Computed properties of ScCuCo2S4 (P4/mmm)

ScCuCo2S4 was modelled from ScCuCr2S4 (P4/mmm; itself made from CaFeO2 by substitution) by replacing Cr by Mn, then replacing Mn by Co.

How was it computed?
VASP relaxed the cell in PBE, with PBE PAW potentials (S, Sc_sv, Co, Cu), a 500 eV cutoff, Gaussian smearing of 0.1 eV. A copy was also relaxed with the machine-learned potential SevenNet-0 and SCAN (VASP).

Computing times, on virtual CPUs of a shared server
Method | k-points | One run
PBE (VASP) | 8×8×5 | 3.5 min on 2 CPUs
SCAN (VASP) | 8×8×5 | 4.7 min on 16 CPUs
SevenNet-0 | n/a | under 1 s on 1 CPU
One run is the wall time to compute the 8-atom cell from scratch, at fixed geometry with those k-points, plus any analysis of its bands, orbitals and charges, which differs between methods.

A machine-learned potential finds that this structure, once disturbed, distorts and gains at least 210 meV per atom. The density of states is a broadened average over interpolated bands, and can be 20% or more from the value at the Fermi level itself. The formation energy's elemental references include the S8 molecule. Bulk ScCuCo2S4 was computed with parallel spins. At its relaxed geometry under PBE, the lower of two antiparallel starts ends within 15 meV per magnetic atom, so the true order is left open.

Where are the atoms?
{"space_group": "P4/mmm (No. 123)", "abc_angstrom": [4.315, 4.315, 6.713], "angles": [90, 90, 90], "sites": [["S", "4i", 0, 0.5, 0.256], ["Sc", "1c", 0.5, 0.5, 0], ["Co", "2g", 0, 0, 0.171], ["Cu", "1d", 0.5, 0.5, 0.5]]}

What is known of its stability?
At 0 K, SevenNet-0 finds it unstable, with imaginary vibration at the zone centre (down to 118i cm⁻¹).

What does the calculation predict?
Property | PBE | SevenNet-0 | SCAN
Formation energy (eV/atom) | −0.429 | −0.452 | n/a
Spin moment per atom (μB) | 0.15 | n/a | 0.40
Volume per atom (Å³) | 15.62 | 16.27 | n/a
Density of states at E_F (states/eV per atom) | 0.73 | n/a | 0.62

It has no band gap in PBE, and the states at the Fermi level are mainly Co d and S p.